Tetragonal PbTiO2Te from first principles

This crystal was modelled from PbSnO2Se (I4mm; itself made from Bi2O2Se by substitution) by replacing Se by Te, then replacing Sn by Ti.

Method
The geometry is from PBEsol (420 eV cutoff) under symmetry constraints. Values from the machine-learned potential MACE-MPA-0 and r2SCAN+rVV10 follow a separate relaxation.

Computing times, on virtual CPUs of a shared Intel Xeon (Granite Rapids) server
Method | k-points | One run
PBEsol | 11×11×11 | 1.9 min on 1 CPU
r2SCAN+rVV10 | 11×11×11 | 92 s on 1 CPU
MACE-MPA-0 | n/a | under 1 s on 1 CPU
One run is the wall time to compute the 5-atom cell from scratch, at fixed geometry with those k-points, plus any analysis of its bands, orbitals and charges, which differs between methods.

A machine-learned potential finds that this structure, once disturbed, distorts and gains at least 118 meV per atom. The density of states is a broadened average over interpolated bands, and can be 20% or more from the value at the Fermi level itself.

Properties
Property | PBEsol | MACE-MPA-0 | r2SCAN+rVV10
Formation energy (eV/atom) | −1.584 | −1.628 | −1.734
Volume per atom (Å³) | 17.24 | 18.51 | 17.52
Density of states at E_F (states/eV per atom) | 0.27 | n/a | 0.27

It has no band gap in PBEsol, and the states at the Fermi level are mainly Ti d and Te p.

Stability
At 0 K, MACE-MPA-0 finds a vibration that is very soft or unstable.

Structure
The crystal is tetragonal (I4mm). Its primitive cell in extended XYZ format, in Å:
5
Lattice="0 -3.6408 0 -3.6408 0 0 1.8204 -1.8204 -6.5048" pbc="T T T"
O 0 -1.82 -3.538
O -1.82 -3.641 -3.538
Te -1.82 -1.82 -6.18
Ti 0 -3.641 -4.312
Pb -1.82 -1.82 -1.945